Orthorhombic HfCrW from first principles

This crystal was built from HfVW (Imma; itself made from ZrVW by substitution) by replacing V by Cr.

Structure relaxed by PBE in the program VASP. Relaxed separately: the machine-learned potential SevenNet-0.

Computing times, on virtual CPUs of a shared server
Method | k-points | One run
PBE (VASP) | 10×10×10 | 2.3 min on 4 CPUs
SevenNet-0 | n/a | under 1 s on 1 CPU
One run is the wall time to compute the 6-atom cell from scratch, at fixed geometry with those k-points, plus any analysis of its bands, orbitals and charges, which differs between methods.

The density of states is a broadened average over interpolated bands, and can be 20% or more from the value at the Fermi level itself. The properties listed below are for a state with no moment on Cr.

The crystal is orthorhombic (Imma). Its primitive cell in extended XYZ format, in Å:
6
Lattice="-2.6554 2.5721 3.6543 2.6554 -2.5721 3.6543 2.6554 2.5721 -3.6543" pbc="T T T"
Cr 2.655 0 0
Cr 0 0 3.654
Hf 2.655 -1.286 2.725
Hf 0 3.858 0.929
W -1.328 1.286 1.827
W 1.328 1.286 1.827

Method | Formation energy (eV/atom) | Volume per atom (Å³) | Bulk modulus (GPa) | Density of states at E_F (states/eV per atom)
PBE | −0.119 | 16.64 | n/a | 0.53
SevenNet-0 | −0.238 | 16.81 | 202 | n/a

It has no band gap in PBE.

At 0 K, SevenNet-0 finds no imaginary vibration in a supercell of 48 atoms.